Relaxed structures: PtS2

One point defect at a time was put into PtS2: S vacancy; Pt vacancy; S-on-Pt antisite. The perfect cell has 24 atoms. Its lattice was held, and the atoms relaxed.

PtS2 (Fd-3m), relaxed in HSE06:
{"group": "Fd-3m", "origin": 2, "cell": {"a": 9.984}, "sites": [["Pt", "16d", 0, 0, 0.5], ["S", "32e", 0.0125, 0.0125, 0.7375]]}

A neutral S vacancy in PtS2 (Fd-3m), 24-atom cell, relaxed in HSE06:
23
Lattice="-4.992 0 4.992 -4.992 0 -4.992 0 -9.984 0" pbc="T T T"
S -3.887 -6.089 -3.887
Pt -3.768 -3.725 -3.768
S -6.348 -8.607 -3.606
S -3.586 -1.367 -3.586
S -8.598 -8.607 -1.356
S -6.377 -6.374 -1.385
S -3.62 -3.612 -1.398
Pt -1.293 -3.718 -1.293
Pt -3.727 -1.288 -1.252
Pt -6.217 -8.75 -1.225
S -3.829 -8.894 -1.101
S -1.128 -6.09 -1.128
S -6.083 -1.116 -1.091
S -1.154 -3.833 1.087
S -3.846 -1.157 1.146
S -6.093 -8.894 1.163
Pt -1.261 -6.224 1.233
Pt -3.726 -8.759 1.266
Pt -6.244 -1.288 1.265
S -3.631 -6.379 1.361
S -6.39 -3.612 1.372
Pt -3.759 -6.224 3.731
S -3.905 -3.833 3.838

A neutral S vacancy in PtS2 (Fd-3m), 24-atom cell, relaxed in PBEsol:
23
Lattice="-4.9832 0 4.9832 -4.9832 0 -4.9832 0 -9.9665 0" pbc="T T T"
S -3.881 -6.075 -3.881
Pt -3.768 -3.713 -3.768
S -6.327 -8.591 -3.597
S -3.577 -1.355 -3.577
S -6.362 -6.355 -1.379
S -3.624 -3.614 -1.397
S -8.58 -8.591 -1.343
Pt -1.3 -3.706 -1.3
Pt -6.199 -8.736 -1.216
Pt -3.717 -1.293 -1.246
S -3.808 -8.883 -1.097
S -1.131 -6.086 -1.131
S -6.074 -1.111 -1.091
S -1.166 -3.814 1.078
S -6.08 -8.883 1.175
Pt -1.262 -6.208 1.227
S -3.83 -1.169 1.153
Pt -3.711 -8.749 1.272
Pt -6.229 -1.293 1.266
S -3.631 -6.369 1.352
S -6.38 -3.614 1.359
Pt -3.757 -6.208 3.721
S -3.906 -3.814 3.818

A neutral S vacancy in PtS2 (Fd-3m), 24-atom cell, relaxed in r2SCAN:
23
Lattice="-4.9998 0 4.9998 -4.9998 0 -4.9998 0 -9.9996 0" pbc="T T T"
S -3.882 -6.108 -3.882
Pt -3.771 -3.731 -3.771
S -6.349 -8.63 -3.623
S -3.596 -1.357 -3.596
S -6.376 -6.372 -1.376
S -3.631 -3.624 -1.386
S -8.623 -8.63 -1.349
Pt -1.294 -3.722 -1.294
Pt -3.735 -1.291 -1.253
Pt -6.228 -8.766 -1.228
S -3.824 -8.899 -1.114
S -1.138 -6.118 -1.138
S -6.11 -1.123 -1.11
S -1.165 -3.826 1.099
S -6.114 -8.899 1.176
Pt -1.263 -6.233 1.233
S -3.841 -1.169 1.158
Pt -3.731 -8.772 1.268
Pt -6.253 -1.291 1.264
S -3.647 -6.378 1.352
S -6.386 -3.624 1.369
Pt -3.766 -6.233 3.737
S -3.901 -3.826 3.835

A neutral Pt vacancy in PtS2 (Fd-3m), 24-atom cell, relaxed in HSE06 (doubtful: the cell, or its vacuum, may be too small for this result):
23
Lattice="-4.992 0 4.992 -4.992 0 -4.992 0 -9.984 0" pbc="T T T"
S -3.996 -6.077 -3.94
S -6.308 -8.514 -3.649
S -6.406 -6.324 -1.456
S -8.552 -8.6 -1.386
Pt -6.178 -8.706 -1.281
S -3.794 -8.946 -1.183
Pt -3.617 -1.353 -1.051
S -6.01 -1.12 -1.054
S -3.379 -3.693 -0.368
S -1.709 -3.793 0.912
S -6.058 -8.787 1.104
Pt -3.695 -8.711 1.232
Pt -1.372 -6.176 1.153
S -3.827 -1.048 1.247
S -3.731 -6.379 1.308
Pt -6.171 -1.154 1.304
S -6.915 -3.404 1.398
S -8.403 -1.938 1.576
S -3.899 -3.878 3.441
Pt -6.225 -3.739 3.624
Pt -3.786 -6.207 3.691
S -6.238 -1.362 3.693
S -6.139 -6.1 3.769

A neutral Pt vacancy in PtS2 (Fd-3m), 24-atom cell, relaxed in PBEsol (doubtful: the cell, or its vacuum, may be too small for this result):
23
Lattice="-4.9832 0 4.9832 -4.9832 0 -4.9832 0 -9.9665 0" pbc="T T T"
S -3.959 -6.056 -3.916
S -6.283 -8.498 -3.646
S -3.446 -1.931 -3.412
S -8.538 -8.568 -1.373
S -6.373 -6.3 -1.439
Pt -6.162 -8.69 -1.276
S -3.788 -8.93 -1.182
Pt -3.624 -1.368 -1.065
S -6.022 -1.118 -1.071
S -3.372 -3.695 -0.395
S -1.71 -3.782 0.944
S -6.051 -8.771 1.106
Pt -3.687 -8.699 1.23
Pt -1.352 -6.145 1.16
S -3.835 -1.057 1.249
S -3.704 -6.353 1.316
Pt -6.185 -1.165 1.287
S -6.951 -3.44 1.383
S -3.869 -3.849 3.445
Pt -6.205 -3.738 3.601
Pt -3.756 -6.183 3.697
S -6.236 -1.368 3.669
S -6.117 -6.098 3.766

A neutral Pt vacancy in PtS2 (Fd-3m), 24-atom cell, relaxed in r2SCAN (doubtful: the cell, or its vacuum, may be too small for this result):
23
Lattice="-4.9998 0 4.9998 -4.9998 0 -4.9998 0 -9.9996 0" pbc="T T T"
S -3.98 -6.088 -3.924
S -6.305 -8.54 -3.663
S -3.441 -1.95 -3.439
S -8.576 -8.613 -1.369
S -6.397 -6.315 -1.439
Pt -6.186 -8.718 -1.28
S -3.794 -8.945 -1.196
Pt -3.626 -1.359 -1.064
S -6.039 -1.13 -1.078
S -3.388 -3.703 -0.39
S -1.719 -3.796 0.934
S -6.081 -8.792 1.116
Pt -3.704 -8.725 1.237
Pt -1.364 -6.181 1.161
S -3.733 -6.38 1.313
Pt -6.191 -1.161 1.295
S -3.834 -1.053 1.255
S -6.942 -3.434 1.384
S -3.888 -3.866 3.461
Pt -6.226 -3.747 3.619
Pt -3.78 -6.208 3.71
S -6.244 -1.358 3.696
S -6.152 -6.125 3.769

A neutral S-on-Pt antisite in PtS2 (Fd-3m), 24-atom cell, relaxed in HSE06:
{"group": "P2/m", "cell": {"a": 7.06, "b": 7.06, "c": 9.984, "beta": 90.0}, "sites": [["Pt", "1a", 0, 0, 0], ["Pt", "1f", 0, 0.5, 0.5], ["Pt", "1h", 0.5, 0.5, 0.5], ["Pt", "4o", 0.255, 0.2501, 0.7521], ["S", "1d", 0.5, 0, 0], ["S", "2m", 0.0301, 0, 0.7634], ["S", "2m", 0.4819, 0, 0.7589], ["S", "2n", 0.0295, 0.5, 0.7385], ["S", "2n", 0.4793, 0.5, 0.7379], ["S", "4o", 0.2468, 0.231, 0.9908], ["S", "4o", 0.2508, 0.2748, 0.5147]]}

A neutral S-on-Pt antisite in PtS2 (Fd-3m), 24-atom cell, relaxed in PBEsol:
{"group": "P2/m", "cell": {"a": 7.047, "b": 7.047, "c": 9.966, "beta": 90.0}, "sites": [["Pt", "1a", 0, 0, 0], ["Pt", "1f", 0, 0.5, 0.5], ["Pt", "1h", 0.5, 0.5, 0.5], ["Pt", "4o", 0.256, 0.2501, 0.7527], ["S", "1d", 0.5, 0, 0], ["S", "2m", 0.0301, 0, 0.7631], ["S", "2m", 0.4839, 0, 0.7578], ["S", "2n", 0.0295, 0.5, 0.7393], ["S", "2n", 0.4814, 0.5, 0.7386], ["S", "4o", 0.246, 0.233, 0.9918], ["S", "4o", 0.251, 0.2738, 0.5147]]}

A neutral S-on-Pt antisite in PtS2 (Fd-3m), 24-atom cell, relaxed in r2SCAN:
{"group": "P2/m", "cell": {"a": 7.071, "b": 7.071, "c": 10.0, "beta": 90.0}, "sites": [["Pt", "1a", 0, 0, 0], ["Pt", "1f", 0, 0.5, 0.5], ["Pt", "1h", 0.5, 0.5, 0.5], ["Pt", "4o", 0.2544, 0.25, 0.7519], ["S", "1d", 0.5, 0, 0], ["S", "2m", 0.0274, 0, 0.7622], ["S", "2m", 0.4831, 0, 0.7566], ["S", "2n", 0.0269, 0.5, 0.7395], ["S", "2n", 0.481, 0.5, 0.739], ["S", "4o", 0.2454, 0.2342, 0.9914], ["S", "4o", 0.2507, 0.2727, 0.5134]]}
